Relaxed structures: Ga6PAs5

The amount of Si in Ga6PAs5 was varied, by putting it in place of one As atom (site 1 of 5) in cells of 48 and 12 atoms. In each cell the atoms and the lattice relaxed.

Si substituting for As (site 1 of 5) in Ga6PAs5 (P3m1), 5% Si, spin-polarized, relaxed in PBEsol (VASP):
{"group": "P3m1", "cell": {"a": 7.915, "c": 19.613}, "sites": [["As", "1a", 0, 0, 0.4548], ["As", "1a", 0, 0, 0.7913], ["As", "1b", "1/3", "2/3", 0.6229], ["As", "1b", "1/3", "2/3", 0.96], ["As", "3d", 0.0002, 0.5001, 0.4547], ["As", "3d", 0.0004, 0.5002, 0.7911], ["As", "3d", 0.3316, 0.1658, 0.959], ["As", "3d", 0.3333, 0.1667, 0.6229], ["As", "3d", 0.5017, 0.0033, 0.1279], ["Ga", "1a", 0, 0, 0.0058], ["Ga", "1a", 0, 0, 0.3291], ["Ga", "1a", 0, 0, 0.6661], ["Ga", "1b", "1/3", "2/3", 0.1694], ["Ga", "1b", "1/3", "2/3", 0.4977], ["Ga", "1b", "1/3", "2/3", 0.8348], ["Ga", "3d", 0.0001, 0.5, 0.3291], ["Ga", "3d", 0.0001, 0.5001, 0.6659], ["Ga", "3d", 0.3238, 0.1619, 0.1706], ["Ga", "3d", 0.3333, 0.1667, 0.4976], ["Ga", "3d", 0.334, 0.167, 0.8343], ["Ga", "3d", 0.5008, 0.0016, 0.0029], ["P", "1b", "1/3", "2/3", 0.2907], ["P", "3d", 0.3341, 0.1671, 0.2915], ["Si", "1a", 0, 0, 0.1267]]}

Si substituting for As (site 1 of 5) in Ga6PAs5 (P3m1), 20% Si, relaxed in PBEsol (VASP):
12
Lattice="1.9672 -3.4073 0 1.9672 3.4073 0 0 0 19.7435" pbc="T T T"
Ga 1.967 1.136 0.085
Si 1.967 1.136 2.478
Ga 0 0 3.394
P 0 0 5.759
Ga 1.967 1.136 6.513
As 1.967 1.136 8.983
Ga 0 0 9.836
As 0 0 12.294
Ga 1.967 1.136 13.154
As 1.967 1.136 15.603
Ga 0 0 16.476
As 0 0 18.912
